Relaxed structures: SiSb4Te7

In SiSb4Te7, one Sb atom in 12 (site 1 of 2) was replaced by Ge or Sn. All runs used one cell of 36 atoms, in which the atoms and the lattice relaxed.

SiSb4Te7 (P-3m1), relaxed in r2SCAN+rVV10:
{"group": "P-3m1", "cell": {"a": 4.252, "c": 23.807}, "sites": [["Sb", "2d", "1/3", "2/3", 0.5836], ["Sb", "2d", "1/3", "2/3", 0.8481], ["Si", "1a", 0, 0, 0], ["Te", "1b", 0, 0, 0.5], ["Te", "2c", 0, 0, 0.2241], ["Te", "2d", "1/3", "2/3", 0.0667], ["Te", "2d", "1/3", "2/3", 0.3442]]}

SiSb4Te7 (P-3m1), relaxed in rVV10:
{"group": "P-3m1", "cell": {"a": 4.357, "c": 23.768}, "sites": [["Sb", "2d", "1/3", "2/3", 0.1553], ["Sb", "2d", "1/3", "2/3", 0.4147], ["Si", "1a", 0, 0, 0], ["Te", "1b", 0, 0, 0.5], ["Te", "2c", 0, 0, 0.2285], ["Te", "2d", "1/3", "2/3", 0.6587], ["Te", "2d", "1/3", "2/3", 0.9317]]}

Ge substituting for Sb (site 1 of 2) in SiSb4Te7 (P-3m1), 1 in 12, relaxed in r2SCAN+rVV10:
{"group": "P31m", "cell": {"a": 7.303, "c": 23.841}, "sites": [["Ge", "1a", 0, 0, 0.1564], ["Sb", "1a", 0, 0, 0.4144], ["Sb", "2b", "1/3", "2/3", 0.1531], ["Sb", "2b", "1/3", "2/3", 0.4153], ["Sb", "3c", 0, 0.33, 0.8488], ["Sb", "3c", 0, 0.3333, 0.5837], ["Si", "3c", 0, 0.6587, 0.0024], ["Te", "1a", 0, 0, 0.6564], ["Te", "1a", 0, 0, 0.9327], ["Te", "2b", "1/3", "2/3", 0.6566], ["Te", "2b", "1/3", "2/3", 0.9339], ["Te", "3c", 0, 0.3314, 0.0665], ["Te", "3c", 0, 0.3341, 0.3422], ["Te", "3c", 0, 0.6668, 0.4994], ["Te", "3c", 0, 0.667, 0.7753], ["Te", "3c", 0, 0.6779, 0.2226]]}

Ge substituting for Sb (site 1 of 2) in SiSb4Te7 (P-3m1), 1 in 12, relaxed in rVV10:
{"group": "P31m", "cell": {"a": 7.494, "c": 23.853}, "sites": [["Ge", "1a", 0, 0, 0.1594], ["Sb", "1a", 0, 0, 0.413], ["Sb", "2b", "1/3", "2/3", 0.1567], ["Sb", "2b", "1/3", "2/3", 0.4139], ["Sb", "3c", 0, 0.3288, 0.8456], ["Sb", "3c", 0, 0.3332, 0.585], ["Si", "3c", 0, 0.6565, 0.0026], ["Te", "1a", 0, 0, 0.6586], ["Te", "1a", 0, 0, 0.9306], ["Te", "2b", "1/3", "2/3", 0.6588], ["Te", "2b", "1/3", "2/3", 0.9324], ["Te", "3c", 0, 0.3326, 0.0675], ["Te", "3c", 0, 0.3338, 0.34], ["Te", "3c", 0, 0.6666, 0.4993], ["Te", "3c", 0, 0.6667, 0.7716], ["Te", "3c", 0, 0.6773, 0.2266]]}

Sn substituting for Sb (site 1 of 2) in SiSb4Te7 (P-3m1), 1 in 12, relaxed in r2SCAN+rVV10:
{"group": "P31m", "cell": {"a": 7.337, "c": 23.847}, "sites": [["Sb", "1a", 0, 0, 0.4161], ["Sb", "2b", "1/3", "2/3", 0.154], ["Sb", "2b", "1/3", "2/3", 0.4165], ["Sb", "3c", 0, 0.3308, 0.848], ["Sb", "3c", 0, 0.3333, 0.5843], ["Si", "3c", 0, 0.6631, 0.0006], ["Sn", "1a", 0, 0, 0.1516], ["Te", "1a", 0, 0, 0.6568], ["Te", "1a", 0, 0, 0.9312], ["Te", "2b", "1/3", "2/3", 0.6568], ["Te", "2b", "1/3", "2/3", 0.9325], ["Te", "3c", 0, 0.3321, 0.3439], ["Te", "3c", 0, 0.3378, 0.0649], ["Te", "3c", 0, 0.6657, 0.7749], ["Te", "3c", 0, 0.666, 0.5003], ["Te", "3c", 0, 0.666, 0.2248]]}

Sn substituting for Sb (site 1 of 2) in SiSb4Te7 (P-3m1), 1 in 12, relaxed in rVV10:
{"group": "P31m", "cell": {"a": 7.527, "c": 23.853}, "sites": [["Sb", "1a", 0, 0, 0.4145], ["Sb", "2b", "1/3", "2/3", 0.1573], ["Sb", "2b", "1/3", "2/3", 0.415], ["Sb", "3c", 0, 0.3297, 0.8449], ["Sb", "3c", 0, 0.3332, 0.5855], ["Si", "3c", 0, 0.6609, 0.0009], ["Sn", "1a", 0, 0, 0.1551], ["Te", "1a", 0, 0, 0.6589], ["Te", "1a", 0, 0, 0.9292], ["Te", "2b", "1/3", "2/3", 0.6589], ["Te", "2b", "1/3", "2/3", 0.9314], ["Te", "3c", 0, 0.3317, 0.3416], ["Te", "3c", 0, 0.3389, 0.066], ["Te", "3c", 0, 0.6654, 0.2288], ["Te", "3c", 0, 0.6659, 0.5002], ["Te", "3c", 0, 0.6662, 0.7712]]}
